Orthorhombic CuPt2IrAl4 from first principles

This crystal was built from RuPt2NiAl4 (Cmmm; itself made from RuAl by substitution) by replacing Ru by Cu, then replacing Ni by Ir.

Method
The geometry is from r2SCAN (VASP, 500 eV cutoff) under symmetry constraints.

Computing times, on virtual CPUs of a shared Intel Xeon server
Method | k-points | One run
r2SCAN (VASP) | 8×8×13 | 4.4 min on 8 CPUs
LAK (VASP) | 8×8×13 | 9.1 min on 6 CPUs
One run is the wall time to compute the 8-atom cell from scratch, at fixed geometry with those k-points, plus any analysis of its bands, orbitals and charges, which differs between methods.

The density of states is a broadened average over interpolated bands, and can be 20% or more from the value at the Fermi level itself.

Structure
Orthorhombic, Cmmm (No. 65), with a = 6.188 Å, b = 12.050 Å, c = 2.962 Å
Al 8p (0.252, 0.1211, 0)
Ir 2d (0, 0, 1/2)
Cu 2c (0, 1/2, 1/2)
Pt 4j (0, 0.2514, 1/2)

Properties
Method | Formation energy (eV/atom) | Volume per atom (Å³) | Density of states at E_F (states/eV per atom)
r2SCAN | −0.825 | 13.80 | 0.35

It has no band gap in r2SCAN. The machine-learned potential SevenNet-0 has no result, as it relaxes the parent to another structure.